Computed properties of Lu2Zr2Ag (I4/mmm)

Lu2Zr2Ag was modelled from Sc2Zr2Ag (I4/mmm) by replacing Sc by Lu.

How was it computed?
The DFT code relaxed the cell in r2SCAN, with the DFT code's soft PAW datasets, plane waves to 500 eV, Gaussian smearing of 0.1 eV. A copy was also relaxed with the hybrid HSE06, PBEsol and the machine-learned potential SevenNet-0.

Computing times, on virtual CPUs of a shared Intel Xeon server
Method | k-points | One run
r2SCAN | 12×12×12 | 2.8 min on 2 CPUs
PBEsol | 12×12×12 | 2.5 min on 2 CPUs
r2SCAN+SOC | 12×12×12 | 3.1 min on 4 CPUs
HSE03 | 10×10×10 | 1.7 min on 16 CPUs
HSE06 | 10×10×10 | 2 min on 16 CPUs
SevenNet-0 | n/a | under 1 s on 1 CPU
One run is the wall time to compute the 5-atom cell from scratch, at fixed geometry with those k-points, plus any analysis of its bands, orbitals and charges, which differs between methods.

HSE06 tends to make a metal's bands too wide and its moments too large, so a GGA is often nearer to measurement. The density of states is a broadened average over interpolated bands, and can be 20% or more from the value at the Fermi level itself.

Where are the atoms?
data_Lu2Zr2Ag
_symmetry_space_group_name_H-M 'I4/mmm'
_symmetry_Int_Tables_number 139
_cell_length_a 3.32
_cell_length_b 3.32
_cell_length_c 21.535
_cell_angle_alpha 90
_cell_angle_beta 90
_cell_angle_gamma 90
loop_
_atom_site_label
_atom_site_fract_x
_atom_site_fract_y
_atom_site_fract_z
Lu1 0 0 0.4084
Zr1 0 0 0.1996
Ag1 0 0 0

What is known of its stability?
At 0 K, r2SCAN finds no imaginary vibration at the zone centre.

What does the calculation predict?
Property | r2SCAN | HSE06 | PBEsol | SevenNet-0
Formation energy (eV/atom) | −0.076 | −0.039 | −0.090 | −0.084
Volume per atom (Å³) | 23.73 | 24.26 | 22.77 | 24.77
Bulk modulus (GPa) | n/a | n/a | 81 | 59
Density of states at E_F (states/eV per atom) | 1.22 | 1.13 | 1.16 | n/a
Shear modulus (GPa) | n/a | n/a | 35 | 10
Debye temperature from elasticity (K) | n/a | n/a | 228 | 123
Highest phonon at Γ (cm⁻¹) | 161 | n/a | 169 | 131

It has no band gap in r2SCAN, and the states at the Fermi level are mainly Zr d and Lu d. It has none in HSE03 or HSE06 either.